Relaxed structures from a DFT study of interstitial W in Te (P3121)

They can include metastable forms and reference structures, such as a clean host or a free molecule. Learned potentials proposed many of the starting structures, and made any amorphous part.

A periodic cell (Te54W, charge +1, net moment 1 μB), relaxed in r2SCAN+rVV10 with forces of up to 0.11 eV/Å left:
55
Lattice="-13.4167 0 0 -6.7084 -11.6192 0 -6.7084 3.8731 11.8911" pbc="T T T"
Te -9.516 -8.831 0.012
Te -16.774 -7.715 1.905
Te -14.532 -3.849 1.875
Te -12.279 0.163 1.89
Te -7.731 -7.734 1.96
Te -10.047 -4.011 1.96
Te -5.481 -3.86 1.978
Te -3.288 0.007 1.976
Te -7.768 0.072 1.955
Te -12.013 -7.549 2.143
Te -11.81 -2.742 3.775
Te -18.462 -6.684 3.908
W -11.551 -5.411 3.913
Te -16.219 -2.811 3.887
Te -7.241 -2.845 3.938
Te -13.999 1.07 3.897
Te -9.511 1.082 3.919
Te -13.951 -6.684 3.989
Te -5.019 1.015 3.957
Te -9.258 -6.725 4.243
Te -18.519 -8.802 5.941
Te -16.25 -4.932 5.914
Te -18.488 -1.139 5.94
Te -13.959 -1.105 5.882
Te -9.532 -1.059 5.936
Te -14.026 -8.911 6.018
Te -20.606 -4.87 6.028
Te -23 -9.046 6.09
Te -11.843 -5.142 6.406
Te -16.731 -7.726 7.92
Te -16.697 -0.062 7.942
Te -12.186 -0.003 7.886
Te -7.765 -0.012 7.928
Te -12.25 -7.949 8.025
Te -21.178 -7.795 7.957
Te -18.769 -3.848 7.991
Te -14.482 -3.84 7.965
Te -9.748 -3.771 8.089
Te -9.546 1.075 9.848
Te -22.985 -6.724 9.86
Te -18.495 -6.678 9.887
Te -14.052 -6.671 9.877
Te -20.659 -2.849 9.93
Te -16.2 -2.785 9.946
Te -11.757 -2.793 9.856
Te -18.529 0.97 9.87
Te -13.944 0.988 9.859
Te -20.771 -4.953 11.803
Te -18.627 -1.249 11.808
Te -9.645 -1.083 11.828
Te -11.909 -4.934 11.853
Te -13.976 -1.122 11.873
Te -11.789 2.789 11.885
Te -7.36 2.81 11.865
Te -16.267 2.853 11.863

A periodic cell (Te54W, charge +1, net moment 3 μB), relaxed in r2SCAN+rVV10:
55
Lattice="-13.4167 0 0 -6.7084 -11.6192 0 -6.7084 3.8731 11.8911" pbc="T T T"
Te -9.518 -8.796 0.033
Te -5.079 -1.081 0.006
Te -7.655 -7.761 1.909
Te -16.745 -7.704 1.936
Te -10.117 -3.992 1.868
Te -14.498 -3.835 1.913
Te -12.264 0.135 1.923
Te -12.101 -7.506 2.044
Te -5.478 -3.849 1.983
Te -3.285 0.011 1.985
Te -7.787 0.071 1.954
W -11.445 -5.475 3.834
Te -11.744 -2.794 3.837
Te -18.447 -6.669 3.927
Te -16.213 -2.801 3.907
Te -7.254 -2.819 3.92
Te -13.991 1.056 3.921
Te -9.518 1.079 3.929
Te -13.926 -6.704 4.02
Te -5.021 1.03 3.95
Te -9.186 -6.755 4.202
Te -18.496 -1.126 5.934
Te -13.983 -1.093 5.917
Te -9.552 -1.073 5.942
Te -18.51 -8.789 5.96
Te -16.242 -4.894 5.966
Te -20.602 -4.84 6.022
Te -22.996 -9.029 6.108
Te -14.026 -8.956 6.052
Te -11.82 -5.186 6.419
Te -21.149 -7.797 7.943
Te -16.715 -7.722 7.941
Te -16.696 -0.06 7.939
Te -12.189 0.004 7.902
Te -7.762 -0.027 7.938
Te -12.253 -7.983 8.049
Te -18.785 -3.829 7.981
Te -14.446 -3.827 7.974
Te -9.814 -3.742 8.018
Te -22.989 -6.72 9.842
Te -18.567 1.005 9.84
Te -18.485 -6.676 9.893
Te -14.042 -6.704 9.907
Te -20.733 -2.874 9.9
Te -16.219 -2.764 9.916
Te -11.755 -2.76 9.879
Te -13.947 1.008 9.871
Te -9.538 1.062 9.87
Te -18.712 -1.24 11.736
Te -20.876 -5.036 11.76
Te -16.287 2.869 11.84
Te -11.88 -4.925 11.873
Te -13.972 -1.102 11.871
Te -9.616 -1.085 11.863
Te -7.357 2.788 11.89

A periodic cell (Te54W), relaxed in r2SCAN+rVV10 with forces of up to 0.11 eV/Å left:
55
Lattice="-13.4167 0 0 -6.7084 -11.6192 0 -6.7084 3.8731 11.8911" pbc="T T T"
Te -14.047 -8.882 0.043
Te -11.711 -4.966 0.049
Te -5.164 -1.087 0.006
Te -13.997 -1.02 0
Te -5.365 -3.946 1.799
Te -16.649 -7.674 1.917
Te -7.719 0.118 1.929
Te -7.788 -7.786 1.954
Te -12.184 -7.745 1.965
Te -9.857 -3.878 1.988
Te -14.343 -3.839 1.952
Te -12.18 0.037 1.954
Te -3.397 -0.026 1.997
Te -7.213 -2.712 3.597
Te -9.567 -6.777 3.909
Te -18.411 -6.63 3.863
Te -13.916 -6.551 3.92
Te -16.151 -2.894 3.893
Te -11.692 -2.859 3.906
Te -13.985 1.024 3.896
Te -9.464 1.171 3.876
Te -5.151 0.944 3.953
Te -7.284 -4.594 5.788
Te -9.629 -8.894 5.904
Te -18.471 -8.773 5.891
Te -13.964 -8.668 5.895
Te -16.107 -4.984 5.894
Te -14.041 -1.104 5.893
Te -9.585 -1.096 5.946
Te -11.658 -4.894 5.965
Te -18.736 -1.422 6.009
W -7.694 -2.482 7.502
Te -21.221 -7.783 7.836
Te -16.748 -7.726 7.914
Te -12.187 -7.698 7.92
Te -14.355 -3.848 7.906
Te -16.894 -0.102 7.881
Te -12.281 -0.007 7.889
Te -18.806 -3.951 8.018
Te -7.897 0.19 7.959
Te -9.858 -3.926 8.127
Te -16.191 -2.824 9.833
Te -14.121 1.024 9.805
Te -22.909 -6.758 9.868
Te -18.543 -6.672 9.853
Te -13.968 -6.65 9.871
Te -11.844 -2.681 9.906
Te -18.523 1.019 9.862
Te -9.727 1.178 9.987
Te -20.623 -2.544 10.085
Te -14.065 -1.124 11.72
Te -11.769 -4.858 11.849
Te -16.256 -4.975 11.867
Te -9.649 -1.012 11.86
Te -16.267 2.787 11.878

A periodic cell (Te54W, net moment 2 μB), relaxed in r2SCAN+rVV10:
55
Lattice="-13.4167 0 0 -6.7084 -11.6192 0 -6.7084 3.8731 11.8911" pbc="T T T"
Te -14.03 -8.916 0.04
Te -11.748 -4.988 0.048
Te -2.987 -4.856 0.056
Te -5.401 -3.911 1.825
Te -12.163 -7.754 1.939
Te -7.797 -7.79 1.941
Te -7.726 0.05 1.911
Te -16.63 -7.71 1.95
Te -9.893 -3.882 1.986
Te -14.405 -3.819 1.965
Te -12.164 0.026 1.963
Te -3.379 -0.021 1.962
Te -7.232 -2.678 3.669
Te -9.577 -6.756 3.893
Te -18.409 -6.642 3.865
Te -13.934 -6.607 3.889
Te -16.191 -2.862 3.922
Te -11.691 -2.855 3.929
Te -13.98 1.032 3.896
Te -5.145 1.019 3.882
Te -9.491 1.106 3.882
Te -7.305 -4.635 5.845
Te -9.652 -8.911 5.888
Te -18.467 -8.791 5.895
Te -13.979 -8.719 5.868
Te -16.045 -5.024 5.86
Te -11.713 -4.956 5.902
Te -14.015 -1.071 5.915
Te -5.324 -1.328 5.978
Te -9.565 -1.103 6.049
W -7.535 -2.443 7.591
Te -21.257 -7.788 7.83
Te -18.726 -4.022 7.834
Te -16.747 -7.737 7.916
Te -12.184 -7.711 7.889
Te -14.348 -3.869 7.877
Te -16.888 -0.076 7.885
Te -12.261 0.02 7.913
Te -7.841 0.23 7.994
Te -9.873 -3.881 8.089
Te -22.934 -6.729 9.848
Te -18.566 -6.585 9.792
Te -16.203 -2.861 9.805
Te -14.091 1.062 9.81
Te -13.954 -6.662 9.852
Te -18.525 1.029 9.86
Te -11.764 -2.711 9.954
Te -9.743 1.206 10.015
Te -20.759 -2.546 10.166
Te -16.253 -4.992 11.843
Te -14.024 -1.089 11.786
Te -25.165 -4.889 11.88
Te -16.287 2.76 11.856
Te -11.873 2.818 11.857
Te -20.693 2.861 11.882

A periodic cell (Te54W, charge -1, net moment 1 μB), relaxed in r2SCAN+rVV10:
55
Lattice="-13.4167 0 0 -6.7084 -11.6192 0 -6.7084 3.8731 11.8911" pbc="T T T"
Te -9.526 -8.821 0.02
Te -11.826 -4.972 0.037
Te -7.328 -4.917 0.001
Te -18.534 -9.166 0.136
Te -14.157 -8.998 0.146
Te -9.542 -0.642 0.079
W -16.303 -9.956 1.774
Te -3.095 -0.067 1.905
Te -7.71 -7.716 2.013
Te -14.45 -3.813 1.966
Te -10.021 -3.84 1.983
Te -5.557 -3.832 2.001
Te -7.432 0.006 2.038
Te -12.218 -7.718 2.094
Te -11.984 0.081 2.133
Te -16.586 -7.39 2.226
Te -9.508 -6.679 3.943
Te -16.217 -2.785 3.932
Te -7.332 -2.714 3.93
Te -4.944 1.011 3.905
Te -13.9 -6.641 4.013
Te -11.751 -2.823 3.965
Te -13.947 1.111 3.987
Te -18.63 -6.513 4.127
Te -9.612 1.385 4.323
Te -22.964 -8.857 5.897
Te -13.997 -8.887 6.028
Te -18.612 -8.633 6.043
Te -11.832 -5.026 5.972
Te -7.42 -4.915 5.957
Te -16.215 -4.839 5.979
Te -18.473 -1.091 5.979
Te -13.991 -0.978 5.954
Te -9.624 -1.248 6.053
Te -21.05 -7.773 7.857
Te -9.986 -3.893 7.945
Te -7.767 -0.066 7.938
Te -12.134 -7.809 8.027
Te -16.529 -7.671 7.99
Te -19.015 -3.849 7.981
Te -14.381 -3.811 7.984
Te -16.694 0.007 7.967
Te -12.155 0.036 7.98
Te -22.864 -6.54 9.716
Te -14.047 -6.915 9.93
Te -18.383 -6.755 9.906
Te -20.78 -2.835 9.918
Te -16.205 -2.822 9.899
Te -18.537 1.031 9.935
Te -9.665 0.968 9.857
Te -13.998 1.095 9.879
Te -11.756 -3.031 10.007
Te -9.64 -1.129 11.837
Te -11.63 2.689 11.822
Te -20.841 2.544 11.851

A periodic cell (Te54W, charge -1, net moment 1 μB), relaxed in r2SCAN+rVV10:
55
Lattice="-13.4167 0 0 -6.7084 -11.6192 0 -6.7084 3.8731 11.8911" pbc="T T T"
Te -14.07 -9.012 0.042
Te -9.593 -8.889 0.02
Te -9.544 -1.2 0.048
Te -0.848 -1.038 0.046
Te -18.449 -8.873 0.054
Te -11.84 -5.19 0.118
Te -14.493 -3.737 1.905
Te -3.132 0.052 1.892
Te -7.72 -7.753 2
Te -16.591 -7.731 2.007
Te -12.199 -7.695 2.013
Te -10.002 -3.906 1.968
Te -5.577 -3.911 1.969
Te -7.599 -0.056 2.046
Te -12.059 0.007 1.998
Te -11.67 -10.374 3.732
Te -16.231 -2.694 3.825
Te -18.418 -6.74 3.929
Te -9.48 -6.735 3.935
Te -13.98 -6.556 3.852
Te -7.345 -2.891 3.926
Te -11.742 -2.706 3.903
Te -13.862 1.014 3.916
Te -9.4 0.95 3.993
Te -9.648 -8.96 5.921
Te -18.472 -8.867 5.94
Te -20.763 -5.036 5.938
Te -16.228 -4.902 5.881
Te -11.793 -4.885 5.85
Te -13.851 -1.107 5.876
Te -5.058 -0.792 5.909
Te -9.485 -1.113 6.025
Te -14.015 -8.983 6.141
W -5.581 1.162 7.726
Te -21.226 -7.806 7.918
Te -16.674 -7.799 7.946
Te -18.949 -3.934 7.901
Te -14.473 -3.9 7.902
Te -9.991 -3.917 7.913
Te -16.532 -0.033 7.914
Te -12.131 -0.004 7.946
Te -12.269 -7.696 8.037
Te -7.706 -0.211 8.268
Te -14.058 0.988 9.843
Te -22.917 -6.767 9.915
Te -18.541 -6.743 9.869
Te -20.691 -3.034 9.941
Te -16.237 -2.872 9.855
Te -11.731 -2.881 9.898
Te -14.137 -6.644 10
Te -9.734 1.166 9.963
Te -18.538 1.219 10.295
Te -11.913 2.736 11.761
Te -14.052 -1.172 11.88
Te -9.619 -1.042 11.877

A periodic cell (Te54W, charge -1, net moment 3 μB), relaxed in r2SCAN+rVV10 with forces of up to 0.11 eV/Å left:
55
Lattice="-13.4167 0 0 -6.7084 -11.6192 0 -6.7084 3.8731 11.8911" pbc="T T T"
Te -9.53 -8.824 0.014
Te -16.328 -5.03 0.011
Te -11.85 -4.995 0.009
Te -7.318 -4.916 0.008
Te -9.509 -0.692 0.023
Te -18.52 -9.139 0.116
Te -14.189 -8.987 0.157
W -16.413 -10.062 1.76
Te -7.734 -7.725 2.016
Te -10.049 -3.859 1.963
Te -14.449 -3.84 1.982
Te -5.566 -3.836 2.008
Te -7.494 -0.044 2.014
Te -3.127 -0.025 1.954
Te -12.263 -7.744 2.073
Te -12.047 0.046 2.172
Te -16.556 -7.415 2.275
Te -9.557 -6.666 3.923
Te -16.207 -2.804 3.947
Te -11.76 -2.804 3.946
Te -7.357 -2.704 3.918
Te -4.965 1.009 3.921
Te -13.98 1.135 4.024
Te -13.895 -6.65 4.053
Te -18.651 -6.537 4.1
Te -9.564 1.378 4.345
Te -9.554 -8.835 5.907
Te -11.836 -5.064 5.943
Te -16.215 -4.876 5.992
Te -7.402 -4.91 5.956
Te -9.632 -1.225 6.041
Te -18.464 -1.101 5.979
Te -13.992 -0.987 5.963
Te -13.975 -8.94 6.088
Te -18.63 -8.644 6.054
Te -21.028 -7.751 7.857
Te -9.942 -3.856 7.935
Te -7.748 -0.035 7.942
Te -12.088 -7.786 8.004
Te -16.542 -7.684 7.993
Te -19.003 -3.839 7.987
Te -14.367 -3.832 7.972
Te -16.678 0.007 7.963
Te -12.144 0.043 7.977
Te -22.859 -6.5 9.712
Te -14.039 -6.873 9.876
Te -18.396 -6.72 9.899
Te -20.755 -2.795 9.906
Te -16.186 -2.826 9.894
Te -18.503 1.04 9.903
Te -9.609 1.014 9.893
Te -13.965 1.107 9.876
Te -11.695 -2.994 10.001
Te -7.422 2.587 11.785
Te -11.623 2.722 11.843

A periodic cell (Te54W, charge -2), relaxed in r2SCAN+rVV10 with forces of up to 0.14 eV/Å left:
55
Lattice="-13.4167 0 0 -6.7084 -11.6192 0 -6.7084 3.8731 11.8911" pbc="T T T"
Te -18.619 -9.009 0.034
Te -14.148 -1.284 0.019
Te -9.508 -1.095 0.038
Te -13.939 -8.717 0.075
Te -14.342 -3.974 1.773
Te -7.732 -7.529 1.906
Te -5.57 -3.786 1.922
Te -12.405 0.166 1.924
Te -16.87 -7.778 1.953
Te -12.124 -7.581 2.022
Te -7.718 0.102 1.986
Te -3.26 0.123 2.006
Te -10.12 -3.749 2.057
Te -20.875 -10.343 3.806
Te -18.689 -6.743 3.847
Te -9.527 -6.487 3.824
Te -15.899 -3.094 3.941
Te -7.266 -2.726 3.888
Te -9.512 1.108 3.929
Te -5.019 1.162 3.934
Te -14.111 -6.464 3.987
Te -12.01 -2.575 3.989
W -13.828 -4.136 5.671
Te -18.783 -9.02 5.786
Te -22.923 -8.763 5.917
Te -7.268 -4.874 5.909
Te -18.421 -1.035 5.91
Te -14.036 -8.832 6.014
Te -16.342 -5.263 6.028
Te -14.114 -1.398 5.986
Te -9.501 -1.056 5.974
Te -11.507 -5.178 6.165
Te -16.787 -7.867 7.887
Te -21.135 -7.695 7.894
Te -18.812 -3.835 7.906
Te -16.618 -0.011 7.893
Te -12.238 0.024 7.853
Te -7.665 0.053 7.936
Te -12.222 -7.867 7.969
Te -9.728 -3.735 8.067
Te -13.985 -4.107 8.261
Te -16.203 -2.774 9.813
Te -13.952 1.063 9.814
Te -9.466 1.086 9.847
Te -14.019 -6.809 9.902
Te -22.849 -6.695 9.9
Te -18.473 -6.694 9.861
Te -20.561 -2.692 9.891
Te -18.389 1.077 9.88
Te -11.504 -2.711 9.962
Te -23.009 -1.241 11.845
Te -18.405 -1.106 11.84
Te -16.299 -4.85 11.853
Te -14.071 -1.109 11.855
Te -11.821 2.848 11.874

A periodic cell (Te54W, charge -2), relaxed in r2SCAN+rVV10 with forces of up to 0.20 eV/Å left:
55
Lattice="-13.4167 0 0 -6.7084 -11.6192 0 -6.7084 3.8731 11.8911" pbc="T T T"
Te -14.35 -8.813 0.045
Te -7.383 -5.215 0.082
Te -11.748 -5.08 0.071
Te -5.171 -1.404 0.163
Te -16.538 -7.617 1.907
Te -3.341 0.015 1.935
Te -7.858 0.205 1.869
Te -11.992 -7.697 1.994
Te -14.366 -3.836 1.978
Te -9.853 -3.836 2.033
Te -12.336 -0.005 1.956
Te -7.586 -7.806 2.075
Te -5.442 -3.873 2.064
Te -18.384 -6.492 3.79
Te -7.232 -2.65 3.837
Te -9.568 1.227 3.803
Te -5.089 1.212 3.834
Te -13.822 -6.657 3.882
Te -16.117 -2.782 3.898
Te -11.687 -2.832 3.929
Te -14.08 1.011 3.929
Te -9.358 -6.796 4.032
Te -13.871 -8.803 5.826
Te -16.298 -5.044 5.83
Te -5.164 -1.075 5.766
Te -14.07 -1.184 5.949
Te -9.518 -0.992 5.861
Te -22.997 -8.945 6.014
Te -18.554 -8.664 6.022
Te -11.742 -4.968 5.95
Te -20.753 -5.182 6.222
Te -16.549 -7.631 7.804
W -19.146 -6.71 7.8
Te -12.194 -7.716 7.948
Te -14.458 -3.882 7.919
Te -16.77 -0.062 7.886
Te -12.256 -0.085 7.949
Te -7.736 -0.001 7.876
Te -18.907 -3.906 8.025
Te -9.941 -3.916 7.975
Te -21.291 -8.063 8.301
Te -14.149 -6.716 9.82
Te -9.502 1.001 9.827
Te -16.179 -2.878 9.913
Te -11.813 -2.85 9.896
Te -18.474 0.964 9.887
Te -23.288 -6.604 9.996
Te -20.772 -2.818 9.972
Te -14.001 0.782 9.985
Te -18.692 -6.614 10.335
Te -11.981 -5.019 11.771
Te -16.339 -5.105 11.874
Te -22.997 -1.175 11.885
Te -7.406 2.686 11.865
Te -16.434 2.773 11.874

A periodic cell (Te54W, charge -2, net moment 2 μB), relaxed in r2SCAN+rVV10 with forces of up to 0.17 eV/Å left:
55
Lattice="-13.4167 0 0 -6.7084 -11.6192 0 -6.7084 3.8731 11.8911" pbc="T T T"
Te -18.57 -8.994 0.034
Te -14.098 -1.262 0.015
Te -9.537 -1.09 0.03
Te -13.941 -8.726 0.101
Te -14.315 -4.016 1.795
Te -16.836 -7.752 1.948
Te -7.753 -7.545 1.899
Te -5.581 -3.796 1.935
Te -12.359 0.19 1.927
Te -12.125 -7.62 2.034
Te -7.751 0.086 1.983
Te -3.246 0.108 1.983
Te -10.141 -3.737 2.063
Te -20.84 -10.35 3.804
Te -18.689 -6.756 3.817
Te -9.534 -6.486 3.84
Te -15.993 -3.07 3.885
Te -7.257 -2.729 3.908
Te -9.519 1.095 3.94
Te -5 1.145 3.914
Te -14.054 -6.509 4.018
Te -12.046 -2.569 3.974
W -13.84 -4.077 5.664
Te -18.772 -9.008 5.79
Te -22.923 -8.765 5.919
Te -16.348 -5.248 5.89
Te -7.263 -4.871 5.917
Te -18.415 -1.014 5.918
Te -14.027 -8.873 6.031
Te -14.107 -1.383 5.996
Te -9.536 -1.084 5.993
Te -11.52 -5.207 6.238
Te -16.792 -7.811 7.857
Te -21.154 -7.691 7.899
Te -18.83 -3.816 7.901
Te -16.615 0.008 7.904
Te -12.251 0.025 7.894
Te -7.677 0.032 7.922
Te -12.213 -7.933 8.001
Te -9.738 -3.692 8.051
Te -13.987 -4.127 8.273
Te -16.206 -2.762 9.81
Te -18.432 1.11 9.836
Te -13.961 1.061 9.848
Te -14.007 -6.805 9.911
Te -22.864 -6.673 9.883
Te -18.474 -6.702 9.853
Te -20.561 -2.701 9.888
Te -9.435 1.084 9.853
Te -11.509 -2.698 9.954
Te -16.287 -4.858 11.84
Te -22.985 -1.22 11.821
Te -18.397 -1.107 11.866
Te -14.098 -1.116 11.878
Te -11.79 2.828 11.871

A periodic cell (Te54W, charge +4), relaxed in r2SCAN+rVV10:
55
Lattice="-13.4167 0 0 -6.7084 -11.6192 0 -6.7084 3.8731 11.8911" pbc="T T T"
Te -9.595 -8.83 0.05
Te -5.249 -8.766 0.02
Te -9.494 -0.978 0.009
Te -10.133 -4.079 1.811
Te -7.731 -7.765 1.887
Te -12.216 0.153 1.906
Te -16.836 -7.717 1.956
Te -12.248 -7.581 1.96
Te -14.415 -3.932 1.979
Te -5.492 -3.887 1.95
Te -3.262 -0.078 1.964
Te -7.73 0.058 1.973
Te -11.743 -2.759 3.739
W -11.748 -5.424 3.761
Te -18.499 -6.66 3.948
Te -7.27 -2.852 3.888
Te -13.966 1.026 3.907
Te -4.967 0.984 3.928
Te -14.095 -6.83 4.004
Te -16.17 -2.876 3.955
Te -9.48 1.069 3.96
Te -9.394 -6.672 4.147
Te -18.474 -1.147 5.894
Te -13.903 -1.135 5.88
Te -9.523 -1.126 5.937
Te -14.046 -9.033 5.999
Te -18.537 -8.828 5.959
Te -16.228 -4.972 5.979
Te -20.657 -4.869 5.978
Te -23.022 -8.905 6.063
Te -12.048 -5.16 6.303
Te -21.091 -7.764 7.897
Te -16.725 -7.792 7.935
Te -18.837 -3.87 7.92
Te -7.755 -0.058 7.942
Te -16.681 -0.033 7.872
Te -12.152 -0.009 7.888
Te -12.258 -7.913 7.989
Te -14.542 -3.848 8.036
Te -9.895 -3.801 7.987
Te -20.806 -2.854 9.789
Te -13.937 1.015 9.823
Te -18.508 1.068 9.78
Te -18.469 -6.738 9.87
Te -14.062 -6.719 9.921
Te -22.877 -6.618 9.893
Te -11.75 -2.712 9.897
Te -9.495 1.012 9.917
Te -16.301 -2.796 9.964
Te -20.987 -5.041 11.65
Te -18.727 -1.195 11.702
Te -13.971 -1.087 11.825
Te -22.985 -1.162 11.862
Te -11.789 2.737 11.881
Te -20.691 2.78 11.862

A periodic cell (Te54W, charge +2), relaxed in r2SCAN+rVV10 with forces of up to 0.12 eV/Å left:
55
Lattice="-13.4167 0 0 -6.7084 -11.6192 0 -6.7084 3.8731 11.8911" pbc="T T T"
Te -9.525 -8.848 0.002
Te -5.077 -1.097 -0.001
Te -16.818 -7.705 1.931
Te -10.05 -4.028 1.906
Te -14.549 -3.868 1.876
Te -12.276 0.161 1.903
Te -7.754 -7.738 1.964
Te -5.498 -3.864 1.975
Te -3.287 -0.015 1.973
Te -7.739 0.062 1.979
Te -12.011 -7.554 2.108
Te -11.752 -2.737 3.764
Te -18.492 -6.67 3.926
W -11.613 -5.381 3.907
Te -16.228 -2.815 3.886
Te -7.268 -2.846 3.93
Te -14 1.074 3.908
Te -9.49 1.073 3.94
Te -13.968 -6.701 4.001
Te -5.014 1.013 3.957
Te -9.298 -6.722 4.233
Te -18.524 -8.81 5.948
Te -16.251 -4.939 5.912
Te -18.483 -1.133 5.937
Te -13.952 -1.093 5.889
Te -14.017 -8.922 6.018
Te -20.622 -4.885 6.022
Te -9.506 -1.069 5.954
Te -23 -9.028 6.089
Te -11.873 -5.165 6.408
Te -21.149 -7.789 7.947
Te -16.732 -7.743 7.916
Te -16.687 -0.052 7.93
Te -12.184 -0.003 7.888
Te -12.229 -7.935 8.035
Te -18.779 -3.864 7.959
Te -14.49 -3.85 7.957
Te -7.735 -0.015 7.95
Te -9.749 -3.8 8.105
Te -18.515 1.007 9.85
Te -13.948 1.001 9.85
Te -22.912 -6.663 9.891
Te -18.479 -6.697 9.878
Te -14.045 -6.667 9.893
Te -20.693 -2.86 9.891
Te -16.205 -2.805 9.94
Te -11.757 -2.783 9.864
Te -9.535 1.073 9.853
Te -20.796 -4.938 11.786
Te -18.612 -1.238 11.81
Te -9.647 -1.08 11.824
Te -11.927 -4.913 11.885
Te -13.97 -1.11 11.86
Te -7.34 2.821 11.862
Te -16.228 2.87 11.888

A periodic cell (Te54W), relaxed in r2SCAN+rVV10:
55
Lattice="-13.4167 0 0 -6.7084 -11.6192 0 -6.7084 3.8731 11.8911" pbc="T T T"
Te -9.528 -8.805 0.044
Te -7.322 -4.955 0.014
Te -14.14 -9.007 0.129
Te -11.823 -4.984 0.051
Te -9.549 -0.647 0.052
Te -18.568 -9.103 0.19
W -16.303 -9.926 1.729
Te -3.164 -0.055 1.929
Te -7.486 -0.048 1.924
Te -7.745 -7.697 2.031
Te -14.451 -3.818 1.977
Te -10.023 -3.849 1.991
Te -5.55 -3.849 2.014
Te -12.257 -7.718 2.1
Te -12.065 0.064 2.124
Te -16.602 -7.37 2.195
Te -9.537 -6.645 3.945
Te -16.229 -2.78 3.939
Te -7.339 -2.711 3.925
Te -4.986 1 3.894
Te -13.929 -6.625 4.016
Te -11.748 -2.824 3.978
Te -13.932 1.102 4.029
Te -18.637 -6.51 4.118
Te -9.636 1.385 4.264
Te -22.917 -8.812 5.932
Te -13.992 -8.85 6.037
Te -18.566 -8.639 6.03
Te -11.798 -4.985 5.983
Te -7.411 -4.884 5.956
Te -16.229 -4.833 5.987
Te -9.584 -1.227 6.041
Te -18.475 -1.097 5.969
Te -13.982 -1.008 5.972
Te -21.062 -7.768 7.842
Te -9.945 -3.878 7.946
Te -7.734 -0.071 7.937
Te -12.149 -7.82 8.017
Te -16.581 -7.667 7.985
Te -19.026 -3.854 7.998
Te -14.407 -3.829 7.989
Te -16.697 -0.021 7.955
Te -12.121 -0.023 7.977
Te -22.841 -6.523 9.681
Te -14.002 -6.896 9.946
Te -18.407 -6.77 9.923
Te -20.786 -2.825 9.933
Te -16.215 -2.826 9.91
Te -18.509 0.998 9.928
Te -13.959 1.023 9.891
Te -9.613 0.969 9.851
Te -11.708 -3.043 10.046
Te -20.816 2.573 11.817
Te -11.621 2.659 11.823
Te -9.599 -1.111 11.86

A periodic cell (Te54W, charge -2), relaxed in r2SCAN+rVV10:
55
Lattice="-13.4167 0 0 -6.7084 -11.6192 0 -6.7084 3.8731 11.8911" pbc="T T T"
Te -11.826 -5.06 0.031
Te -9.58 -1.215 0.026
Te -5.138 -1.202 0.034
Te -13.984 -1.12 0.035
Te -14.038 -8.993 0.091
Te -3.103 -4.941 0.102
Te -5.282 -3.816 1.834
Te -7.888 -7.775 1.89
Te -12.155 -7.681 1.941
Te -16.702 -7.571 1.864
Te -14.221 -3.795 1.982
Te -9.778 -3.831 1.996
Te -3.35 0.041 1.975
Te -12.101 0.058 1.964
Te -7.693 0.115 2.006
Te -18.458 -6.413 3.723
Te -7.263 -2.665 3.668
Te -16.252 -10.249 3.755
Te -9.609 -6.731 3.853
Te -13.905 -6.491 3.859
Te -16.039 -2.782 3.903
Te -11.549 -2.768 3.921
Te -5.093 1.031 3.927
Te -13.938 1.057 3.896
Te -18.427 -8.676 5.817
Te -13.975 -8.671 5.833
Te -16.023 -4.931 5.831
Te -9.717 -9.008 5.877
Te -7.364 -4.691 5.89
Te -13.939 -1.066 5.908
Te -11.627 -4.852 5.979
Te -5.444 -1.52 6.032
Te -9.488 -1.096 6.082
W -7.692 -2.617 7.659
Te -21.258 -7.811 7.819
Te -16.73 -7.703 7.868
Te -12.168 -7.741 7.879
Te -18.706 -3.987 7.934
Te -14.328 -3.816 7.904
Te -16.889 -0.062 7.862
Te -12.117 -0.017 7.9
Te -7.802 0.152 8.026
Te -9.917 -4 8.196
Te -18.548 -6.638 9.761
Te -16.318 -2.815 9.761
Te -14.067 1.002 9.782
Te -22.918 -6.867 9.889
Te -13.922 -6.714 9.862
Te -11.938 -2.702 9.937
Te -18.474 1.016 9.9
Te -9.7 1.186 9.982
Te -20.832 -2.601 10.23
Te -14.209 -1.137 11.642
Te -16.36 -5.061 11.817
Te -11.857 -4.952 11.831

A periodic cell (Te54W, charge +1, net moment 1 μB), relaxed in r2SCAN+rVV10:
55
Lattice="-13.4167 0 0 -6.7084 -11.6192 0 -6.7084 3.8731 11.8911" pbc="T T T"
Te -14.023 -8.875 0.031
Te -2.939 -4.852 0.022
Te -11.741 -4.959 0.05
Te -5.386 -3.924 1.805
Te -7.794 -7.793 1.943
Te -16.631 -7.726 1.935
Te -7.72 0.078 1.904
Te -12.16 -7.752 1.953
Te -9.904 -3.887 1.991
Te -14.379 -3.819 1.963
Te -12.19 0.033 1.958
Te -3.386 -0.025 1.99
Te -7.208 -2.683 3.634
Te -9.559 -6.78 3.899
Te -18.4 -6.681 3.878
Te -13.889 -6.573 3.916
Te -16.181 -2.891 3.915
Te -11.69 -2.833 3.923
Te -13.989 1.028 3.9
Te -5.149 0.995 3.921
Te -9.45 1.126 3.889
Te -7.325 -4.647 5.79
Te -9.616 -8.897 5.914
Te -18.462 -8.801 5.898
Te -13.944 -8.678 5.898
Te -16.089 -5.024 5.881
Te -11.67 -4.898 5.944
Te -14.035 -1.092 5.9
Te -5.29 -1.328 5.962
Te -9.598 -1.062 6.015
W -7.651 -2.454 7.511
Te -21.223 -7.793 7.844
Te -18.82 -3.995 7.822
Te -16.729 -7.738 7.918
Te -12.169 -7.699 7.924
Te -14.39 -3.86 7.896
Te -16.891 -0.089 7.897
Te -12.293 0.005 7.902
Te -7.865 0.227 7.976
Te -9.88 -3.947 8.121
Te -18.534 -6.641 9.824
Te -16.238 -2.863 9.813
Te -14.106 1.039 9.809
Te -22.907 -6.767 9.876
Te -13.96 -6.646 9.866
Te -11.808 -2.684 9.949
Te -18.53 1.034 9.864
Te -9.731 1.191 10.007
Te -20.713 -2.521 10.104
Te -14.027 -1.113 11.759
Te -16.259 -4.991 11.852
Te -11.763 -4.876 11.855
Te -16.272 2.758 11.872
Te -11.855 2.822 11.869
Te -7.288 2.865 11.887
